Relaxed structures: KCuO

Biaxial strain was applied to KCuO in the (001) plane. Positive strain is tensile. The atoms and the rest of the lattice relaxed, so that the only stress is the imposed one.

KCuO (I4/mmm), relaxed in HSE06 (our DFT code):
{"group": "I4/mmm", "cell": {"a": 9.358, "c": 5.503}, "sites": [["Cu", "8h", 0.1393, 0.1393, 0.5], ["K", "8i", 0, 0.3132, 0], ["O", "8j", 0, 0.276, 0.5]]}

KCuO (I4/mmm), relaxed in PBEsol (our DFT code):
{"group": "I4/mmm", "cell": {"a": 9.194, "c": 5.469}, "sites": [["Cu", "8h", 0.1391, 0.1391, 0.5], ["K", "8i", 0, 0.3097, 0], ["O", "8j", 0, 0.2792, 0.5]]}

KCuO (I4/mmm), relaxed in SOGGA (VASP):
{"group": "I4/mmm", "cell": {"a": 9.19, "c": 5.469}, "sites": [["Cu", "8h", 0.1389, 0.1389, 0.5], ["K", "8i", 0, 0.309, 0], ["O", "8j", 0, 0.2798, 0.5]]}

KCuO (I4/mmm), relaxed in r2SCAN+D3(BJ) (our DFT code):
{"group": "I4/mmm", "cell": {"a": 9.175, "c": 5.435}, "sites": [["Cu", "8h", 0.1399, 0.1399, 0.5], ["K", "8i", 0, 0.3095, 0], ["O", "8j", 0, 0.2798, 0.5]]}

KCuO (I4/mmm), -3% biaxial strain in the (001) plane, relaxed in HSE06 (our DFT code):
{"group": "I4/mmm", "cell": {"a": 9.079, "c": 5.601}, "sites": [["Cu", "8h", 0.1422, 0.1422, 0.5], ["K", "8i", 0, 0.3087, 0], ["O", "8j", 0, 0.2826, 0.5]]}

KCuO (I4/mmm), -3% biaxial strain in the (001) plane, relaxed in PBEsol (our DFT code):
{"group": "I4/mmm", "cell": {"a": 8.918, "c": 5.554}, "sites": [["Cu", "8h", 0.1421, 0.1421, 0.5], ["K", "8i", 0, 0.3039, 0], ["O", "8j", 0, 0.286, 0.5]]}

KCuO (I4/mmm), -3% biaxial strain in the (001) plane, relaxed in r2SCAN (our DFT code):
{"group": "I4/mmm", "cell": {"a": 8.969, "c": 5.572}, "sites": [["Cu", "8h", 0.142, 0.142, 0.5], ["K", "8i", 0, 0.3044, 0], ["O", "8j", 0, 0.285, 0.5]]}

KCuO (I4/mmm), -3% biaxial strain in the (001) plane, relaxed in r2SCAN+D3(BJ) (our DFT code):
{"group": "I4/mmm", "cell": {"a": 8.899, "c": 5.513}, "sites": [["Cu", "8h", 0.1428, 0.1428, 0.5], ["K", "8i", 0, 0.3026, 0], ["O", "8j", 0, 0.2866, 0.5]]}

KCuO (I4/mmm), -1.5% biaxial strain in the (001) plane, relaxed in HSE06 (our DFT code):
{"group": "I4/mmm", "cell": {"a": 9.219, "c": 5.552}, "sites": [["Cu", "8h", 0.1407, 0.1407, 0.5], ["K", "8i", 0, 0.3114, 0], ["O", "8j", 0, 0.2793, 0.5]]}

KCuO (I4/mmm), -1.5% biaxial strain in the (001) plane, relaxed in PBEsol (our DFT code):
{"group": "I4/mmm", "cell": {"a": 9.056, "c": 5.513}, "sites": [["Cu", "8h", 0.1406, 0.1406, 0.5], ["K", "8i", 0, 0.3071, 0], ["O", "8j", 0, 0.2826, 0.5]]}

KCuO (I4/mmm), -1.5% biaxial strain in the (001) plane, relaxed in r2SCAN (our DFT code):
{"group": "I4/mmm", "cell": {"a": 9.107, "c": 5.529}, "sites": [["Cu", "8h", 0.1406, 0.1406, 0.5], ["K", "8i", 0, 0.3078, 0], ["O", "8j", 0, 0.2816, 0.5]]}

KCuO (I4/mmm), -1.5% biaxial strain in the (001) plane, relaxed in r2SCAN+D3(BJ) (our DFT code):
{"group": "I4/mmm", "cell": {"a": 9.037, "c": 5.475}, "sites": [["Cu", "8h", 0.1414, 0.1414, 0.5], ["K", "8i", 0, 0.3063, 0], ["O", "8j", 0, 0.2832, 0.5]]}

KCuO (I4/mmm), +1.5% biaxial strain in the (001) plane, relaxed in HSE06 (our DFT code):
{"group": "I4/mmm", "cell": {"a": 9.5, "c": 5.452}, "sites": [["Cu", "8h", 0.1378, 0.1378, 0.5], ["K", "8i", 0, 0.3148, 0], ["O", "8j", 0, 0.2727, 0.5]]}

KCuO (I4/mmm), +1.5% biaxial strain in the (001) plane, relaxed in PBEsol (our DFT code):
{"group": "I4/mmm", "cell": {"a": 9.332, "c": 5.425}, "sites": [["Cu", "8h", 0.1376, 0.1376, 0.5], ["K", "8i", 0, 0.3115, 0], ["O", "8j", 0, 0.2759, 0.5]]}

KCuO (I4/mmm), +1.5% biaxial strain in the (001) plane, relaxed in r2SCAN (our DFT code):
{"group": "I4/mmm", "cell": {"a": 9.385, "c": 5.443}, "sites": [["Cu", "8h", 0.1377, 0.1377, 0.5], ["K", "8i", 0, 0.3125, 0], ["O", "8j", 0, 0.2749, 0.5]]}

KCuO (I4/mmm), +1.5% biaxial strain in the (001) plane, relaxed in r2SCAN+D3(BJ) (our DFT code):
{"group": "I4/mmm", "cell": {"a": 9.312, "c": 5.394}, "sites": [["Cu", "8h", 0.1384, 0.1384, 0.5], ["K", "8i", 0, 0.3119, 0], ["O", "8j", 0, 0.2765, 0.5]]}

KCuO (I4/mmm), +3% biaxial strain in the (001) plane, relaxed in HSE06 (our DFT code):
{"group": "I4/mmm", "cell": {"a": 9.641, "c": 5.403}, "sites": [["Cu", "8h", 0.1362, 0.1362, 0.5], ["K", "8i", 0, 0.3154, 0], ["O", "8j", 0, 0.2694, 0.5]]}

KCuO (I4/mmm), +3% biaxial strain in the (001) plane, relaxed in PBEsol (our DFT code):
{"group": "I4/mmm", "cell": {"a": 9.47, "c": 5.381}, "sites": [["Cu", "8h", 0.136, 0.136, 0.5], ["K", "8i", 0, 0.3125, 0], ["O", "8j", 0, 0.2725, 0.5]]}

KCuO (I4/mmm), +3% biaxial strain in the (001) plane, relaxed in r2SCAN (our DFT code):
{"group": "I4/mmm", "cell": {"a": 9.524, "c": 5.398}, "sites": [["Cu", "8h", 0.1361, 0.1361, 0.5], ["K", "8i", 0, 0.3137, 0], ["O", "8j", 0, 0.2716, 0.5]]}

KCuO (I4/mmm), +3% biaxial strain in the (001) plane, relaxed in SOGGA (VASP):
{"group": "I4/mmm", "cell": {"a": 9.467, "c": 5.384}, "sites": [["Cu", "8h", 0.1358, 0.1358, 0.5], ["K", "8i", 0, 0.312, 0], ["O", "8j", 0, 0.273, 0.5]]}

KCuO (I4/mmm), +3% biaxial strain in the (001) plane, relaxed in r2SCAN+D3(BJ) (our DFT code):
{"group": "I4/mmm", "cell": {"a": 9.45, "c": 5.353}, "sites": [["Cu", "8h", 0.1369, 0.1369, 0.5], ["K", "8i", 0, 0.3136, 0], ["O", "8j", 0, 0.2732, 0.5]]}

KCuO (I4/mmm), +3% biaxial strain in the (001) plane, other dimensions held, relaxed in HSE06 (our DFT code):
{"group": "I4/mmm", "cell": {"a": 9.641, "c": 5.502}, "sites": [["Cu", "8h", 0.1363, 0.1363, 0.5], ["K", "8i", 0, 0.3151, 0], ["O", "8j", 0, 0.2696, 0.5]]}

KCuO (I4/mmm), +3% biaxial strain in the (001) plane, other dimensions held, relaxed in PBEsol (our DFT code):
{"group": "I4/mmm", "cell": {"a": 9.47, "c": 5.469}, "sites": [["Cu", "8h", 0.136, 0.136, 0.5], ["K", "8i", 0, 0.3123, 0], ["O", "8j", 0, 0.2726, 0.5]]}

KCuO (I4/mmm), +3% biaxial strain in the (001) plane, other dimensions held, relaxed in r2SCAN (our DFT code):
{"group": "I4/mmm", "cell": {"a": 9.524, "c": 5.487}, "sites": [["Cu", "8h", 0.1362, 0.1362, 0.5], ["K", "8i", 0, 0.3133, 0], ["O", "8j", 0, 0.2718, 0.5]]}

KCuO (I4/mmm), +3% biaxial strain in the (001) plane, other dimensions held, relaxed in r2SCAN+D3(BJ) (our DFT code):
{"group": "I4/mmm", "cell": {"a": 9.45, "c": 5.435}, "sites": [["Cu", "8h", 0.137, 0.137, 0.5], ["K", "8i", 0, 0.3131, 0], ["O", "8j", 0, 0.2734, 0.5]]}
